Relaxed structures: TaPd2

In TaPd2, every Ta atom was replaced by V or Nb. Each began in the structure of TaPd2, and the atoms and the lattice relaxed within its symmetry.

VPd2 (Immm), relaxed in optB88-vdW (CP2K):
{"group": "Immm", "cell": {"a": 2.75, "b": 3.792, "c": 8.324}, "sites": [["Pd", "4i", 0, 0, 0.3381], ["V", "2a", 0, 0, 0]]}

NbPd2 (Immm), relaxed in LDA (GPAW):
{"group": "Immm", "cell": {"a": 2.774, "b": 3.888, "c": 8.272}, "sites": [["Nb", "2a", 0, 0, 0], ["Pd", "4i", 0, 0, 0.3336]]}

VPd2 (Immm), held on the lattice of TaPd2, relaxed in PBEsol (VASP):
{"group": "Immm", "cell": {"a": 2.851, "b": 3.835, "c": 8.38}, "sites": [["Pd", "4i", 0, 0, 0.338], ["V", "2a", 0, 0, 0]]}

VPd2 (Immm), held on the lattice of TaPd2, relaxed in LDA (GPAW):
{"group": "Immm", "cell": {"a": 2.818, "b": 3.822, "c": 8.304}, "sites": [["Pd", "4i", 0, 0, 0.3378], ["V", "2a", 0, 0, 0]]}

VPd2 (Immm), held on the lattice of TaPd2, relaxed in optB88-vdW (CP2K):
{"group": "Immm", "cell": {"a": 2.895, "b": 3.872, "c": 8.495}, "sites": [["Pd", "4i", 0, 0, 0.3384], ["V", "2a", 0, 0, 0]]}
